Relaxed structures: GeSb2Te4

Sheets with different numbers of (0001) layers were taken from layered GeSb2Te4, stacked as in the bulk. Each sheet stands free in vacuum, and its atoms and in-plane lattice relaxed.

GeSb2Te4 (R3m), relaxed in LDA (SIESTA):
{"group": "R3m", "cell": {"a": 4.254, "c": 40.249}, "sites": [["Ge", "3a", 0, 0, 0.57], ["Sb", "3a", 0, 0, 0.4286], ["Sb", "3a", 0, 0, 0.997], ["Te", "3a", 0, 0, 0.1377], ["Te", "3a", 0, 0, 0.2868], ["Te", "3a", 0, 0, 0.7117], ["Te", "3a", 0, 0, 0.8681]]}
